Crystal record: MgAlB2C2 (Pmm2)

The starting structure is that of MgB2 (P6/mmm), with 1/2 of the Mg replaced by Al and 1/2 of the B replaced by C in one ordered arrangement.

How was it computed?
Structure relaxed by PBEsol in the program VASP. Relaxed separately: the machine-learned potential PET-OMat-S.

Computing times, on virtual CPUs of a shared server
Method | k-points | One run
PBEsol (VASP) | 15×8×8 | 74 s on 1 CPU
revTPSS (VASP) | 15×8×8 | 3.7 min on 1 CPU
PET-OMat-S | n/a | under 1 s on 1 CPU
One run is the wall time to compute the 6-atom cell from scratch, at fixed geometry with those k-points, plus any analysis of its bands, orbitals and charges, which differs between methods.

A machine-learned potential finds that this structure, once disturbed, distorts and gains at least 96 meV per atom. The density of states is a broadened average over interpolated bands, and can be 20% or more from the value at the Fermi level itself. The formation energy's elemental references include diamond-cubic C.

Where are the atoms?
The crystal is orthorhombic (Pmm2). Its primitive cell in POSCAR format:
MgAlB2C2
1.0
2.5871 0 0
0 4.932 0
0 0 4.9616
B C Mg Al
2 2 1 1
Direct
0.5 0.5 0.0495
0 0.5 0.2741
0.5 0.5 0.7362
0 0.5 0.5873
0.5 0 0.6778
0 0 0.1751

What does the calculation predict?
Property | Method and value
Formation energy (eV/atom) | PBEsol gives 0.263, PET-OMat-S gives 0.270
Volume per atom (Å³) | PBEsol gives 10.55, PET-OMat-S gives 10.70
Density of states at E_F (states/eV per atom) | PBEsol gives 0.19

It has no band gap in PBEsol.

What is known of its stability?
At 0 K, PET-OMat-S finds it unstable, with imaginary vibration at the zone centre (down to 82i cm⁻¹). In PBEsol it is unstable against its elements.